Relaxed structures: Fe3Sn

Films of Fe3Sn with (0001) faces were cut to different thicknesses. Each has the bulk's composition, and bare surfaces. The in-plane lattice was held at the bulk's, and all atoms relaxed.

The (0001) surface of Fe3Sn (P63/mmc), 4.3 Å film, spin-polarized, relaxed in PBEsol (VASP):
8
Lattice="5.3525 0 0 -2.6762 4.6354 0 0 0 15.1269" pbc="T T F"
Sn 2.676 1.545 6.089
Fe 0 1.541 6.672
Fe -1.341 3.865 6.672
Fe 1.341 3.865 6.672
Fe 1.335 0.771 8.455
Fe 4.018 0.771 8.455
Fe 2.676 3.094 8.455
Sn 0 3.09 9.038

The (0001) surface of Fe3Sn (P63/mmc), 6.4 Å film, spin-polarized, relaxed in PBEsol (VASP):
12
Lattice="5.3525 0 0 -2.6762 4.6354 0 0 0 17.2538" pbc="T T F"
Sn 2.676 1.545 6.215
Fe 0 1.378 6.606
Fe -1.483 3.947 6.606
Fe 1.483 3.947 6.606
Fe 1.286 0.743 8.627
Fe 4.066 0.743 8.627
Sn 0 3.09 8.627
Fe 2.676 3.15 8.627
Fe 0 1.378 10.647
Fe -1.483 3.947 10.647
Fe 1.483 3.947 10.647
Sn 2.676 1.545 11.038

The (0001) surface of Fe3Sn (P63/mmc), 8.5 Å film, spin-polarized, relaxed in PBEsol (VASP):
16
Lattice="5.3525 0 0 -2.6762 4.6354 0 0 0 19.3807" pbc="T T F"
Sn 2.676 1.545 6.211
Fe 0 1.438 6.612
Fe -1.431 3.917 6.612
Fe 1.431 3.917 6.612
Fe 1.236 0.714 8.58
Fe 4.116 0.714 8.58
Fe 2.676 3.208 8.58
Sn 0 3.09 8.698
Sn 2.676 1.545 10.682
Fe 0 1.428 10.8
Fe -1.44 3.922 10.8
Fe 1.44 3.922 10.8
Fe 1.245 0.719 12.769
Fe 4.107 0.719 12.769
Fe 2.676 3.198 12.769
Sn 0 3.09 13.17
